Relaxed structures: Si4C3Ge

Shear strain was applied to Si4C3Ge between [100] and [010]. The strain is the decrease of the right angle between them, in hundredths of a radian. Indices refer to the conventional cell of the ordered crystal (Pm). Only the atoms relaxed in the strained cells.

Si4C3Ge (Pm), relaxed in PBEsol (VASP):
{"group": "Pm", "cell": {"a": 5.408, "b": 3.191, "c": 5.786, "beta": 90.32}, "sites": [["C", "1a", 0.6211, 0, 0.6798], ["C", "1b", 0.1222, 0.5, 0.8313], ["C", "1b", 0.6256, 0.5, 0.1497], ["Ge", "1a", 0.1365, 0, 0.3466], ["Si", "1a", 0.558, 0, 0.3321], ["Si", "1a", 0.9786, 0, 0.7068], ["Si", "1b", 0.4864, 0.5, 0.8349], ["Si", "1b", 0.9716, 0.5, 0.1188]]}

Si4C3Ge (Pm), +1.2% shear strain between [100] and [010], relaxed in PBEsol (VASP):
8
Lattice="5.4091 0.0324 -0.0012 0.0191 3.19 0 -0.0339 -0.0002 5.7864" pbc="T T T"
Si 5.261 1.627 0.686
C 3.389 1.616 0.865
Si 3.007 0.023 1.921
Ge 0.746 3.187 2.006
C 3.337 0.021 3.933
Si 5.27 0.033 4.089
C 0.642 1.595 4.811
Si 2.612 1.613 4.83

Si4C3Ge (Pm), +2.4% shear strain between [100] and [010], relaxed in PBEsol (VASP):
8
Lattice="5.4091 0.0649 -0.0012 0.0383 3.19 0 -0.0339 -0.0004 5.7864" pbc="T T T"
Si 5.27 1.659 0.686
C 3.398 1.638 0.865
Si 3.007 0.045 1.921
Ge 0.765 3.184 2.006
C 3.337 0.041 3.932
Si 5.27 0.066 4.089
C 0.652 1.595 4.811
Si 2.622 1.632 4.83

Si4C3Ge (Pm), +3.6% shear strain between [100] and [010], relaxed in PBEsol (VASP):
8
Lattice="5.4091 0.0973 -0.0012 0.0574 3.19 0 -0.0339 -0.0006 5.7864" pbc="T T T"
Si 5.28 1.69 0.687
C 3.408 1.659 0.864
Si 3.006 0.068 1.921
Ge 0.784 3.181 2.007
C 3.337 0.062 3.931
Si 5.269 0.099 4.089
C 0.662 1.596 4.812
Si 2.631 1.65 4.83

Si4C3Ge (Pm), +3.6% shear strain between [100] and [010], relaxed in r2SCAN (VASP):
8
Lattice="5.4173 0.0983 0.0043 0.0575 3.223 0 -0.0281 -0.0006 5.7546" pbc="T T T"
Si 5.3 1.717 0.712
C 3.424 1.67 0.875
Si 2.987 0.061 1.909
Ge 0.78 3.225 1.976
C 3.35 0.061 3.911
Si 5.293 0.099 4.058
C 0.659 1.614 4.79
Si 2.644 1.662 4.806
